Computed properties of RuIrCo2 (C2/m)

The starting structure is that of IrCo (R-3m), with half of the Ir replaced by Ru in one ordered arrangement.

VASP relaxed the cell in PBE, with PBE PAW potentials (Co, Ru_pv, Ir), a 450 eV cutoff, Gaussian smearing of 0.1 eV. That geometry also served for r2SCAN (VASP). A copy was also relaxed with the machine-learned potential PET-OMat-S.

Computing times, on virtual CPUs of a shared server
Method | k-points | One run
PBE (VASP) | 14×14×8 | 3.2 min on 8 CPUs
r2SCAN (VASP) | 14×14×8 | 13 min on 12 CPUs
PET-OMat-S | n/a | under 1 s on 1 CPU
One run is the wall time to compute the 4-atom cell from scratch, at fixed geometry with those k-points, plus any analysis of its bands, orbitals and charges, which differs between methods.

Bulk RuIrCo2 was computed with parallel spins. At its relaxed geometry under PBE, one antiparallel start ends about 65 meV per magnetic atom higher, and no other order was tried. The k-mesh alone can make changes of about 3% in the density of states, so its trend here is hardly resolved.

data_RuIrCo2
_symmetry_space_group_name_H-M 'C2/m'
_symmetry_Int_Tables_number 12
_cell_length_a 8.505
_cell_length_b 2.638
_cell_length_c 4.575
_cell_angle_alpha 90
_cell_angle_beta 100.27
_cell_angle_gamma 90
loop_
_atom_site_label
_atom_site_fract_x
_atom_site_fract_y
_atom_site_fract_z
Co1 0.2498 0 0.2458
Ru1 0 0.5 0
Ir1 0 0 0.5

At 0 K, PET-OMat-S finds no imaginary vibration in a supercell of 32 atoms. In PBE it is unstable against its elements.

Formation energy (eV/atom): PBE gives 0.105, PET-OMat-S gives 0.100
Spin moment per atom (μB): PBE gives 0.63, r2SCAN gives 1.34
Volume per atom (Å³): PBE gives 12.62, PET-OMat-S gives 12.63
Bulk modulus (GPa): PET-OMat-S gives 208

It has no band gap in PBE, and the states at the Fermi level are mainly Co d and Ru d. In Quantum ESPRESSO, PBE gives a spin moment per atom of 0.71 μB.